Relaxed structures: AuSb2

In AuSb2, one Au atom in 8 was replaced by Cu, Ga or Pd. All runs used one cell of 24 atoms, in which the atoms and the lattice relaxed.

Cu substituting for Au in AuSb2 (Pa-3), 1 in 8, relaxed in r2SCAN (VASP):
{"group": "R-3", "cell": {"a": 9.474, "c": 23.146}, "sites": [["Au", "3b", 0, 0, 0.5], ["Au", "9d", 0, 0.5, 0.5], ["Au", "9e", 0, 0.5, 0], ["Cu", "3a", 0, 0, 0], ["Sb", "6c", 0, 0, 0.1879], ["Sb", "6c", 0, 0, 0.3122], ["Sb", "18f", 0.0012, 0.2434, 0.9399], ["Sb", "18f", 0.0043, 0.7519, 0.563]]}

Cu substituting for Au in AuSb2 (Pa-3), 1 in 8, relaxed in PBEsol (VASP):
{"group": "R-3", "cell": {"a": 9.389, "c": 22.916}, "sites": [["Au", "3b", 0, 0, 0.5], ["Au", "9d", 0, 0.5, 0.5], ["Au", "9e", 0, 0.5, 0], ["Cu", "3a", 0, 0, 0], ["Sb", "6c", 0, 0, 0.1869], ["Sb", "6c", 0, 0, 0.3129], ["Sb", "18f", 0.0032, 0.7513, 0.5628], ["Sb", "18f", 0.0042, 0.2442, 0.9404]]}

Ga substituting for Au in AuSb2 (Pa-3), 1 in 8, relaxed in r2SCAN (VASP):
{"group": "R-3", "cell": {"a": 9.562, "c": 23.187}, "sites": [["Au", "3b", 0, 0, 0.5], ["Au", "9d", 0, 0.5, 0.5], ["Au", "9e", 0, 0.5, 0], ["Ga", "3a", 0, 0, 0], ["Sb", "6c", 0, 0, 0.1878], ["Sb", "6c", 0, 0, 0.3123], ["Sb", "18f", 0.0008, 0.747, 0.9371], ["Sb", "18f", 0.006, 0.2526, 0.563]]}

Ga substituting for Au in AuSb2 (Pa-3), 1 in 8, relaxed in PBEsol (VASP):
{"group": "R-3", "cell": {"a": 9.473, "c": 22.976}, "sites": [["Au", "3b", 0, 0, 0.5], ["Au", "9d", 0, 0.5, 0.5], ["Au", "9e", 0, 0.5, 0], ["Ga", "3a", 0, 0, 0], ["Sb", "6c", 0, 0, 0.1871], ["Sb", "6c", 0, 0, 0.3132], ["Sb", "18f", 0.0034, 0.7486, 0.9376], ["Sb", "18f", 0.0043, 0.2519, 0.5628]]}

Pd substituting for Au in AuSb2 (Pa-3), 1 in 8, relaxed in r2SCAN (VASP):
{"group": "R-3", "cell": {"a": 9.481, "c": 23.202}, "sites": [["Au", "3b", 0, 0, 0.5], ["Au", "9d", 0, 0.5, 0.5], ["Au", "9e", 0, 0.5, 0], ["Pd", "3a", 0, 0, 0], ["Sb", "6c", 0, 0, 0.1878], ["Sb", "6c", 0, 0, 0.3119], ["Sb", "18f", 0.0013, 0.7565, 0.0612], ["Sb", "18f", 0.002, 0.7509, 0.5628]]}

Pd substituting for Au in AuSb2 (Pa-3), 1 in 8, relaxed in PBEsol (VASP):
{"group": "R-3", "cell": {"a": 9.397, "c": 22.974}, "sites": [["Au", "3b", 0, 0, 0.5], ["Au", "9d", 0, 0.5, 0.5], ["Au", "9e", 0, 0.5, 0], ["Pd", "3a", 0, 0, 0], ["Sb", "6c", 0, 0, 0.1868], ["Sb", "6c", 0, 0, 0.3125], ["Sb", "18f", 0.0003, 0.75, 0.5626], ["Sb", "18f", 0.0009, 0.2445, 0.9391]]}
